Relaxed structures: HfTiN2

In HfTiN2, one Ti atom in 8 was replaced by Sc or Pb. All runs used one cell of 32 atoms, in which the atoms and the lattice relaxed.

Sc substituting for Ti in HfTiN2 (P4/mmm), 1 in 8, relaxed in PBEsol (VASP):
{"group": "I4/mmm", "cell": {"a": 8.774, "c": 8.754}, "sites": [["Hf", "16n", 0, 0.2511, 0.2492], ["N", "4d", 0, 0.5, 0.25], ["N", "4e", 0, 0, 0.2473], ["N", "8f", 0.25, 0.25, 0.25], ["N", "8i", 0, 0.2495, 0], ["N", "8j", 0, 0.2537, 0.5], ["Sc", "2b", 0, 0, 0.5], ["Ti", "2a", 0, 0, 0], ["Ti", "4c", 0, 0.5, 0], ["Ti", "8h", 0.247, 0.247, 0]]}

Pb substituting for Ti in HfTiN2 (P4/mmm), 1 in 8, relaxed in PBEsol (VASP):
{"group": "I4/mmm", "cell": {"a": 8.865, "c": 8.85}, "sites": [["Hf", "16n", 0, 0.2537, 0.2465], ["N", "4d", 0, 0.5, 0.25], ["N", "4e", 0, 0, 0.2313], ["N", "8f", 0.25, 0.25, 0.25], ["N", "8i", 0, 0.2484, 0], ["N", "8j", 0, 0.2699, 0.5], ["Pb", "2b", 0, 0, 0.5], ["Ti", "2a", 0, 0, 0], ["Ti", "4c", 0, 0.5, 0], ["Ti", "8h", 0.2398, 0.2398, 0]]}
